Relaxed structures: AlF3

Biaxial strain was applied to AlF3 in the (0001) plane. Positive strain is tensile. The atoms and the rest of the lattice relaxed, so that the only stress is the imposed one.

AlF3 (R-3c), +1% biaxial strain in the (0001) plane, relaxed in PBEsol (Quantum ESPRESSO):
{"group": "R-3c", "cell": {"a": 5.029, "c": 12.488}, "sites": [["Al", "6b", 0, 0, 0], ["F", "18e", 0, 0.4409, 0.75]]}

AlF3 (R-3c), +2% biaxial strain in the (0001) plane, relaxed in PBEsol (Quantum ESPRESSO):
{"group": "R-3c", "cell": {"a": 5.079, "c": 12.456}, "sites": [["Al", "6b", 0, 0, 0], ["F", "18e", 0, 0.4539, 0.25]]}

AlF3 (R-3c), +3% biaxial strain in the (0001) plane, relaxed in PBEsol (Quantum ESPRESSO):
{"group": "R-3c", "cell": {"a": 5.129, "c": 12.429}, "sites": [["Al", "6b", 0, 0, 0], ["F", "18e", 0, 0.4725, 0.25]]}

AlF3 (R-3c), +3% biaxial strain in the (0001) plane, other dimensions held, relaxed in PBEsol (Quantum ESPRESSO):
{"group": "R-3c", "cell": {"a": 5.129, "c": 12.524}, "sites": [["Al", "6b", 0, 0, 0], ["F", "18e", 0, 0.4783, 0.25]]}
